Relaxed structures: ZrO2

In strained ZrO2, one O atom in 16 was replaced by N or F. All runs used one cell of 24 atoms, in which the atoms and the lattice normal to the strained plane relaxed.

ZrO2 (Ccce), under -3.6% of biaxial strain in the (110) plane, relaxed in PBE (GPAW):
{"group": "Ccce", "origin": 2, "cell": {"a": 4.939, "b": 5.175, "c": 5.09}, "sites": [["O", "8h", 0.25, 0, 0.0446], ["Zr", "4b", 0, 0.25, 0.75]]}

N substituting for O in ZrO2 (Ccce), under -3.6% of biaxial strain in the (110) plane, 1 in 16, spin-polarized, relaxed in PBE (GPAW):
24
Lattice="5.0902 4.9389 0.0061 5.0902 -4.9389 -0.0061 0 -4.9454 -5.2103" pbc="T T T"
Zr 5.087 -4.968 -5.197
Zr 2.559 -2.455 -5.197
O 4.014 -6.243 -3.908
O 6.572 -6.173 -3.904
O 1.125 -3.709 -3.908
O 3.62 -3.709 -3.908
O 6.122 -3.709 -3.908
N 8.747 -3.709 -3.908
O 4.014 -1.175 -3.908
O 6.572 -1.245 -3.912
Zr 2.559 -4.963 -2.618
Zr 7.599 -4.927 -2.577
Zr 5.087 -2.45 -2.619
Zr 5.109 2.4 -2.584
O 4.034 -3.709 -1.361
O 6.569 -3.68 -1.296
O 1.045 -1.236 -1.303
O 3.591 -1.236 -1.303
O 6.137 -1.236 -1.303
O 8.688 -1.236 -1.303
O 6.569 1.208 -1.31
O 4.034 1.236 -1.244
Zr 5.109 -4.873 -0.021
Zr 7.599 2.454 -0.028

F substituting for O in ZrO2 (Ccce), under -3.6% of biaxial strain in the (110) plane, 1 in 16, spin-polarized, relaxed in PBE (GPAW):
24
Lattice="5.0902 4.9389 0.0139 5.0902 -4.9389 -0.0139 0 -4.9536 -5.2329" pbc="T T T"
Zr 5.091 -4.955 -5.232
O 4.021 -6.251 -3.956
O 6.572 -6.191 -3.928
O 0.985 -3.715 -3.925
O 3.598 -3.715 -3.925
O 6.173 -3.715 -3.925
F 8.664 -3.715 -3.925
O 4.021 -1.18 -3.893
O 6.572 -1.239 -3.921
Zr 5.091 -2.476 -2.618
Zr 0.039 -2.449 -2.585
Zr 2.499 -0.066 -2.551
Zr 7.63 -0.017 -2.601
O 4.021 1.21 -1.365
O 4.021 -3.687 -1.251
O 6.57 -3.716 -1.302
O 1.128 -1.238 -1.308
O 3.631 -1.238 -1.308
O 6.172 -1.238 -1.308
O 8.747 -1.238 -1.308
O 6.57 1.239 -1.315
Zr 2.499 -2.411 -0.066
Zr 7.63 -2.46 -0.016
Zr 0.039 -0.028 -0.031
